Monoclinic PdCrO3 from first principles

The starting structure is that of MnPbO3 (C2/c), with Mn replaced by Cr, and Pb replaced by Pd.

Method
VASP relaxed the atoms and the lattice in PBE+U, with PBE PAW potentials (O, Cr_pv, Pd), a 520 eV cutoff, Gaussian smearing of 0.05 eV, U = 3.7 eV on Cr d and 5×5×2 k-points along the computed cell's own vectors. r2SCAN was run once at that geometry, with no U, from the same starting spins. Its potential for Cr has the 3p shell in the core. The spins are collinear and spin–orbit coupling is left out, so no moment has an orbital part. An atom's moment is the part within a sphere round it, so the atoms' moments needn't add up to the cell's. In a test, such moments on V to Ni lay typically 0.2 to 0.4 μB from measured ordered moments. In a test, a search of spin orders like the one below ended with antiparallel spins for three in four known antiferromagnets, and with parallel ones for seven in eight ferromagnets.

Computing times, on virtual CPUs of a shared server
Method | k-points | Work | Runs | Total CPU time
PBE+U (VASP) | 5×5×2 | 1 cell of 30 atoms, relaxed | 6 | 15 h
r2SCAN (VASP) | 5×5×2 | 1 cell of 30 atoms, fixed geometry | 1 | 2.5 h
A total includes any relaxation, mostly from another method's geometry, and further runs for band edges, spin states, other properties or references, whose cells and meshes can differ.

A machine-learned potential finds that the relaxed structure, once disturbed, distorts and gains about 93 meV per atom or more. The atoms moved far, or the cell changed much in shape, as it relaxed. So its bonds may not be those of the starting structure. In a metal, r2SCAN tends to overstate moments. The PBE+U formation energy is against the pure elements, each relaxed by the same method but with no U on Cr. It includes the fitted corrections of Wang et al. (2021) that the Materials Project uses: −0.687 eV for each O and −1.999 eV for each Cr. In a test on known compounds, such values lay typically 0.05 eV per atom from measured enthalpies, and over 0.18 in one case of ten. It doesn't show whether the crystal is stable against other compounds.

Structure
The crystal is monoclinic (C2/c). Its 30-atom cell in fractional coordinates:
a, b, c = 5.511, 5.511, 12.797 Å; α, β, γ = 96°, 96°, 116.44°
O 0.5253 0.4747 0.75
O 0.4747 0.5253 0.25
O 0.5763 0.0309 0.6945
O 0.9691 0.4237 0.8055
O 0.4237 0.9691 0.3055
O 0.0309 0.5763 0.1945
O 0.6955 0.0377 0.9174
O 0.9623 0.3045 0.5826
O 0.3045 0.9623 0.0826
O 0.0377 0.6955 0.4174
O 0.2223 0.0423 0.8702
O 0.9577 0.7777 0.6298
O 0.7777 0.9577 0.1298
O 0.0423 0.2223 0.3702
O 0.7601 0.5926 0.9688
O 0.4074 0.2399 0.5312
O 0.2399 0.4074 0.0312
O 0.5926 0.7601 0.4688
Cr 0 0 0
Cr 0 0 0.5
Cr 0.3688 0.681 0.1381
Cr 0.319 0.6312 0.3619
Cr 0.6312 0.319 0.8619
Cr 0.681 0.3688 0.6381
Pd 0.9479 0.0521 0.75
Pd 0.0521 0.9479 0.25
Pd 0.3333 0.7214 0.863
Pd 0.2786 0.6667 0.637
Pd 0.6667 0.2786 0.137
Pd 0.7214 0.3333 0.363

Spin moments in μB, in the same order of atoms:
PBE+U: −0.11 −0.11 −0.08 −0.08 −0.08 −0.08 −0.16 −0.16 −0.16 −0.16 −0.07 −0.07 −0.07 −0.07 −0.20 −0.20 −0.20 −0.20 2.97 2.97 2.32 2.32 2.32 2.32 −0.30 −0.30 −0.13 −0.13 −0.13 −0.13
r2SCAN: −0.08 −0.08 −0.06 −0.06 −0.06 −0.06 −0.13 −0.13 −0.13 −0.13 −0.06 −0.06 −0.06 −0.06 −0.17 −0.17 −0.17 −0.17 2.87 2.87 2.15 2.15 2.15 2.15 −0.25 −0.25 −0.07 −0.07 −0.07 −0.07

Results
Property | Method and value
Net spin moment of the 30-atom cell | PBE+U gives 12.00 μB, r2SCAN gives 12.00 μB
Formation energy | PBE+U gives −1.306 eV/atom
Volume | PBE+U gives 11.37 Å³ per atom

In PBE+U the state given has parallel spins, and no gap or one of under 0.1 eV. Its spins started with sizes of 4 μB on Cr. The crystal was first relaxed from a start with parallel spins, and two other patterns of signs were then tried at that geometry. The first state is the one given. The nearest other had antiparallel spins that don't cancel, with a net moment of 8.90 μB for this cell, and lay 43 meV per atom of Cr above it. An order that wasn't tried may lie lower. The relaxation kept the symmetry of the atoms and their starting spins. Any distortions of under 0.02 Å were then averaged out.